Crystal record: Gd12Ni6Pb (Im-3)

The starting structure is that of La12Ni6Pb (Im-3), with La replaced by Gd.

VASP relaxed the atoms and the lattice in PBE+U, with PBE PAW potentials (Ni_pv, Gd, Pb_d), a 520 eV cutoff, Gaussian smearing of 0.1 eV, U = 6 eV on Gd f and 4×4×4 k-points along the computed cell's own vectors. The spins are collinear and spin–orbit coupling is left out, so no moment has an orbital part. An atom's moment is the part within a sphere round it, so the atoms' moments needn't add up to the cell's.

Computing times, on virtual CPUs of a shared Intel Xeon server
Method | k-points | Work | Runs | Total CPU time
PBE+U (VASP) | 4×4×4 | 1 cell of 19 atoms, relaxed | 4 | 99 h
A total includes any relaxation, mostly from another method's geometry, and further runs for band edges, spin states, other properties or references, whose cells and meshes can differ.

The PBE+U formation energy is against the pure elements, each relaxed by the same method, and has no fitted corrections. In a test on known compounds, such values lay typically 0.05 eV per atom from measured enthalpies, and over 0.18 in one case of ten. It doesn't show whether the crystal is stable against other compounds.

The crystal is cubic, Im-3 (No. 204), with a = 9.883 Å. These and the sites are of the conventional cell, and the computed one has 19 atoms.

Element | Site | Position | Spin moment in PBE+U (μB)
Ni | 12e | 0, 1/2, 0.1225 | −0.12
Gd | 24g | 0, 0.1862, 0.3066 | 6.98
Pb | 2a | 0, 0, 0 | −0.05

Property | Method and value
Net spin moment of the 19-atom cell | PBE+U gives 88.45 μB
Formation energy | PBE+U gives −0.313 eV/atom
Volume | PBE+U gives 25.41 Å³ per atom

In PBE+U the state given has parallel spins, and no gap or one of under 0.1 eV. Its spins started with sizes of 1.5 μB on Ni and 7 μB on Gd. The crystal was first relaxed from a start with the spin of Gd opposed to those of the 3d metals, and one other pattern of signs was then tried at that geometry. That ended with much the same moments as the first. An order that wasn't tried may lie lower. The relaxation kept the symmetry of the atoms and their starting spins. Any distortions of under 0.02 Å were then averaged out.